Crystal record: Ta2Mo5 (I4/mmm)

The starting structure is a calculated one from the Alexandria database (agm003258750).

The geometry is from r2SCAN (VASP, 450 eV cutoff) under symmetry constraints. Values from PBEsol (Quantum ESPRESSO) and the machine-learned potential PET-MAD-S 1.6 follow a separate relaxation.

Computing times, on virtual CPUs of a shared Intel Xeon server
Method | k-points | One run
r2SCAN (VASP) | 12×12×12 | not given
PBEsol (Quantum ESPRESSO) | 12×12×12 | 2.3 min on 16 CPUs
PET-MAD-S 1.6 | n/a | under 1 s on 1 CPU
One run is the wall time to compute the 7-atom cell from scratch, at fixed geometry with those k-points, plus any analysis of its bands, orbitals and charges, which differs between methods.

The density of states is a broadened average over interpolated bands, and can be 20% or more from the value at the Fermi level itself.

data_Ta2Mo5
_symmetry_space_group_name_H-M 'I4/mmm'
_symmetry_Int_Tables_number 139
_cell_length_a 3.189
_cell_length_b 3.189
_cell_length_c 22.414
_cell_angle_alpha 90
_cell_angle_beta 90
_cell_angle_gamma 90
loop_
_atom_site_label
_atom_site_fract_x
_atom_site_fract_y
_atom_site_fract_z
Mo1 0 0 0
Mo2 0 0 0.2839
Mo3 0 0 0.4305
Ta1 0 0 0.142

Formation energy (eV/atom): r2SCAN gives −0.153, PBEsol gives −0.146, PET-MAD-S 1.6 gives −0.133
Volume per atom (Å³): r2SCAN gives 16.28, PBEsol gives 15.87, PET-MAD-S 1.6 gives 16.31
Bulk modulus (GPa): PET-MAD-S 1.6 gives 178
Density of states at E_F (states/eV per atom): r2SCAN gives 0.48, PBEsol gives 0.50
Highest phonon at Γ (cm⁻¹): PET-MAD-S 1.6 gives 240

It has no band gap in r2SCAN, and the states at the Fermi level are mainly Mo d. The force field EAM disagrees on the bulk modulus, giving 242 GPa.

At 0 K, PBEsol in the program VASP finds no imaginary vibration at the zone centre.